Relaxed structures: ZrVSe4

Biaxial strain was applied to ZrVSe4 in the (001) plane. Positive strain is tensile. Indices refer to the conventional cell of the ordered crystal (Pc). The atoms and the rest of the lattice relaxed, so that the only stress is the imposed one.

ZrVSe4 (Pc), spin-polarized, relaxed in LDA (CP2K):
{"group": "Pc", "cell": {"a": 6.199, "b": 6.282, "c": 6.487, "beta": 99.23}, "sites": [["Se", "2a", 0.0595, 0.1084, 0.3289], ["Se", "2a", 0.4388, 0.487, 0.995], ["Se", "2a", 0.5866, 0.0192, 0.0157], ["Se", "2a", 0.9126, 0.4188, 0.65], ["V", "2a", 0.7113, 0.3142, 0.3006], ["Zr", "2a", 0.2912, 0.1839, 0.7097]]}

ZrVSe4 (Pc), -0.8% biaxial strain in the (001) plane, spin-polarized, relaxed in PBEsol (VASP):
{"group": "Pc", "cell": {"a": 6.189, "b": 6.275, "c": 6.595, "beta": 99.33}, "sites": [["Se", "2a", 0.0584, 0.1043, 0.3351], ["Se", "2a", 0.4365, 0.4877, 0.9938], ["Se", "2a", 0.5886, 0.0183, 0.0171], ["Se", "2a", 0.9137, 0.4239, 0.6441], ["V", "2a", 0.7093, 0.3152, 0.2992], ["Zr", "2a", 0.2936, 0.1836, 0.7107]]}

ZrVSe4 (Pc), -0.8% biaxial strain in the (001) plane, spin-polarized, relaxed in LDA (CP2K):
{"group": "Pc", "cell": {"a": 6.144, "b": 6.236, "c": 6.533, "beta": 99.08}, "sites": [["Se", "2a", 0.0595, 0.1069, 0.332], ["Se", "2a", 0.4362, 0.486, 0.9949], ["Se", "2a", 0.5893, 0.0198, 0.0153], ["Se", "2a", 0.9126, 0.4211, 0.6475], ["V", "2a", 0.7094, 0.3142, 0.3008], ["Zr", "2a", 0.2931, 0.1836, 0.7095]]}

ZrVSe4 (Pc), +0.8% biaxial strain in the (001) plane, spin-polarized, relaxed in PBEsol (VASP):
{"group": "Pc", "cell": {"a": 6.291, "b": 6.376, "c": 6.495, "beta": 99.52}, "sites": [["Se", "2a", 0.0591, 0.1083, 0.3282], ["Se", "2a", 0.4413, 0.4889, 0.9943], ["Se", "2a", 0.5837, 0.0174, 0.0174], ["Se", "2a", 0.9131, 0.4186, 0.6499], ["V", "2a", 0.7127, 0.3151, 0.2994], ["Zr", "2a", 0.29, 0.1842, 0.7109]]}

ZrVSe4 (Pc), +0.8% biaxial strain in the (001) plane, spin-polarized, relaxed in LDA (CP2K):
{"group": "Pc", "cell": {"a": 6.245, "b": 6.336, "c": 6.429, "beta": 99.29}, "sites": [["Se", "2a", 0.0605, 0.1121, 0.3236], ["Se", "2a", 0.4409, 0.4871, 0.9958], ["Se", "2a", 0.5845, 0.0191, 0.0153], ["Se", "2a", 0.9119, 0.4147, 0.6545], ["V", "2a", 0.7131, 0.3141, 0.3014], ["Zr", "2a", 0.2892, 0.1841, 0.7094]]}

ZrVSe4 (Pc), +1.6% biaxial strain in the (001) plane, spin-polarized, relaxed in PBEsol (VASP):
{"group": "Pc", "cell": {"a": 6.341, "b": 6.427, "c": 6.441, "beta": 99.67}, "sites": [["Se", "2a", 0.0599, 0.1113, 0.3236], ["Se", "2a", 0.4434, 0.4895, 0.9946], ["Se", "2a", 0.5815, 0.017, 0.0178], ["Se", "2a", 0.9126, 0.4151, 0.6537], ["V", "2a", 0.7144, 0.3152, 0.2996], ["Zr", "2a", 0.2882, 0.1845, 0.7108]]}

ZrVSe4 (Pc), +1.6% biaxial strain in the (001) plane, spin-polarized, relaxed in LDA (CP2K):
{"group": "Pc", "cell": {"a": 6.295, "b": 6.386, "c": 6.347, "beta": 99.33}, "sites": [["Se", "2a", 0.0629, 0.1196, 0.3138], ["Se", "2a", 0.4427, 0.4865, 0.9977], ["Se", "2a", 0.583, 0.0198, 0.0138], ["Se", "2a", 0.9098, 0.4067, 0.6628], ["V", "2a", 0.7153, 0.3141, 0.3036], ["Zr", "2a", 0.2864, 0.184, 0.7082]]}

ZrVSe4 (Pc), +1.6% biaxial strain in the (001) plane, other dimensions held, spin-polarized, relaxed in PBEsol (VASP):
{"group": "Pc", "cell": {"a": 6.341, "b": 6.427, "c": 6.548, "beta": 99.56}, "sites": [["Se", "2a", 0.0574, 0.1028, 0.3344], ["Se", "2a", 0.4442, 0.4909, 0.9922], ["Se", "2a", 0.5796, 0.0166, 0.0198], ["Se", "2a", 0.9149, 0.4232, 0.6443], ["V", "2a", 0.7144, 0.3156, 0.297], ["Zr", "2a", 0.2896, 0.1852, 0.7122]]}

ZrVSe4 (Pc), +1.6% biaxial strain in the (001) plane, other dimensions held, spin-polarized, relaxed in LDA (CP2K):
{"group": "Pc", "cell": {"a": 6.295, "b": 6.386, "c": 6.485, "beta": 99.3}, "sites": [["Se", "2a", 0.0584, 0.1055, 0.3309], ["Se", "2a", 0.4438, 0.4893, 0.9936], ["Se", "2a", 0.5803, 0.018, 0.0178], ["Se", "2a", 0.9139, 0.4205, 0.6478], ["V", "2a", 0.7147, 0.3146, 0.2988], ["Zr", "2a", 0.289, 0.1853, 0.711]]}
